Relaxed structures: CsZnInP2

Films of CsZnInP2 with (010) faces were cut to different thicknesses. Each has the bulk's composition, and bare surfaces. Indices refer to the conventional cell of the ordered crystal (C2/m). The in-plane lattice was held at the bulk's, and all atoms relaxed.

The (010) surface of CsZnInP2 (C2/m), 4.2 Å film, relaxed in HSE06:
20
Lattice="10.1196 0.0078 0 -2.0207 13.4531 0 0 0 15.0831" pbc="T T F"
Cs 7.996 4.706 5.954
Cs 0.103 8.755 5.954
P 4.413 1.781 6.248
P 3.686 11.68 6.248
P 1.274 4.798 6.708
P 6.825 8.663 6.708
Zn 3.333 3.775 6.843
Zn 4.765 9.686 6.843
In 6.618 0.436 6.93
In 1.481 13.025 6.93
Zn 5.776 2.96 8.241
In 2.491 6.299 8.153
In 5.608 7.162 8.153
Zn 2.323 10.501 8.241
P 7.835 1.937 8.375
P 0.264 11.524 8.375
P 4.697 4.953 8.835
P 3.402 8.507 8.835
Cs 1.114 2.029 9.129
Cs 6.985 11.432 9.129

The (010) surface of CsZnInP2 (C2/m), 4.2 Å film, relaxed in PBEsol:
20
Lattice="9.9481 0 0 -1.9966 13.2649 0 0 0 15.0831" pbc="T T F"
Cs 7.811 4.696 6.053
Cs 0.14 8.569 6.053
P 4.345 1.792 6.18
P 3.606 11.473 6.18
P 1.258 4.718 6.707
P 6.694 8.547 6.707
In 6.522 0.421 6.876
Zn 3.329 3.763 6.9
Zn 4.622 9.502 6.9
In 1.43 12.844 6.876
Zn 5.621 2.87 8.183
In 2.428 6.212 8.208
In 5.523 7.053 8.208
Zn 2.331 10.395 8.183
P 7.692 1.915 8.376
P 0.259 11.35 8.376
P 4.605 4.841 8.904
P 3.347 8.424 8.904
Cs 1.139 1.937 9.03
Cs 6.813 11.328 9.03

The (010) surface of CsZnInP2 (C2/m), 4.2 Å film, relaxed in r2SCAN:
20
Lattice="10.1163 0.0099 0 -2.0172 13.415 0 0 0 15.0831" pbc="T T F"
Cs 7.95 4.736 5.983
Cs 0.149 8.689 5.983
P 4.406 1.796 6.253
P 3.693 11.629 6.253
P 1.303 4.777 6.679
P 6.797 8.648 6.679
In 6.616 0.439 6.925
Zn 3.359 3.783 6.867
Zn 4.741 9.642 6.867
In 1.483 12.986 6.925
Zn 5.749 2.935 8.216
In 2.492 6.278 8.158
In 5.608 7.147 8.158
Zn 2.35 10.49 8.216
P 7.805 1.94 8.404
P 0.294 11.485 8.404
P 4.702 4.921 8.831
P 3.397 8.504 8.831
Cs 1.157 1.981 9.1
Cs 6.942 11.444 9.1

The (010) surface of CsZnInP2 (C2/m), 6.2 Å film, relaxed in HSE06:
30
Lattice="10.1196 0.0078 0 -2.0207 13.4531 0 0 0 17.1663" pbc="T T F"
Cs 7.651 4.802 5.926
Cs 0.448 8.659 5.926
P 4.487 1.918 6.324
P 1.462 5.153 6.333
P 6.637 8.308 6.333
P 3.611 11.543 6.324
In 6.549 0.387 6.753
Zn 3.54 4.334 6.806
Zn 4.559 9.127 6.806
In 1.55 13.074 6.753
P 7.784 1.593 8.583
Cs 1.102 2.221 8.583
Zn 5.442 2.545 8.583
P 5.072 4.899 8.583
In 1.939 6.121 8.583
In 6.159 7.34 8.583
P 3.027 8.562 8.583
Zn 2.657 10.916 8.583
Cs 6.997 11.24 8.583
P 0.315 11.868 8.583
In 6.549 0.387 10.414
Zn 3.54 4.334 10.36
Zn 4.559 9.127 10.36
In 1.55 13.074 10.414
P 4.487 1.918 10.842
P 1.462 5.153 10.833
P 6.637 8.308 10.833
P 3.611 11.543 10.842
Cs 7.651 4.802 11.241
Cs 0.448 8.659 11.241

The (010) surface of CsZnInP2 (C2/m), 6.2 Å film, relaxed in PBEsol:
30
Lattice="9.9481 0 0 -1.9966 13.2649 0 0 0 17.1663" pbc="T T F"
Cs 7.492 4.677 6.034
Cs 0.46 8.588 6.034
P 1.415 5.067 6.33
P 6.536 8.198 6.33
P 4.391 1.933 6.351
P 3.561 11.332 6.351
In 6.484 0.392 6.701
In 1.467 12.873 6.701
Zn 3.462 4.217 6.802
Zn 4.489 9.048 6.802
P 7.643 1.61 8.583
Cs 1.117 2.143 8.583
Zn 5.316 2.45 8.583
P 4.956 4.816 8.583
In 1.948 6.001 8.583
In 6.003 7.263 8.583
P 2.996 8.449 8.583
Zn 2.635 10.815 8.583
Cs 6.835 11.122 8.583
P 0.309 11.654 8.583
Zn 3.462 4.217 10.365
Zn 4.489 9.048 10.365
In 6.484 0.392 10.465
In 1.467 12.873 10.465
P 4.391 1.933 10.815
P 1.415 5.067 10.836
P 6.536 8.198 10.836
P 3.561 11.332 10.815
Cs 7.492 4.677 11.133
Cs 0.46 8.588 11.133

The (010) surface of CsZnInP2 (C2/m), 6.2 Å film, relaxed in r2SCAN:
30
Lattice="10.1163 0.0099 0 -2.0172 13.415 0 0 0 17.1663" pbc="T T F"
Cs 7.636 4.726 5.955
Cs 0.463 8.699 5.955
P 4.473 1.941 6.348
P 1.494 5.132 6.327
P 6.605 8.293 6.327
P 3.627 11.484 6.348
In 6.559 0.398 6.711
In 1.54 13.027 6.711
Zn 3.548 4.309 6.828
Zn 4.551 9.116 6.828
P 7.753 1.61 8.583
Cs 1.124 2.17 8.583
Zn 5.432 2.51 8.583
P 5.078 4.867 8.583
In 1.952 6.098 8.583
In 6.147 7.327 8.583
P 3.021 8.558 8.583
Zn 2.667 10.915 8.583
Cs 6.975 11.255 8.583
P 0.346 11.815 8.583
Zn 3.548 4.309 10.338
Zn 4.551 9.116 10.338
In 6.559 0.398 10.456
In 1.54 13.027 10.456
P 4.473 1.941 10.818
P 1.494 5.132 10.839
P 6.605 8.293 10.839
P 3.627 11.484 10.818
Cs 7.636 4.726 11.212
Cs 0.463 8.699 11.212
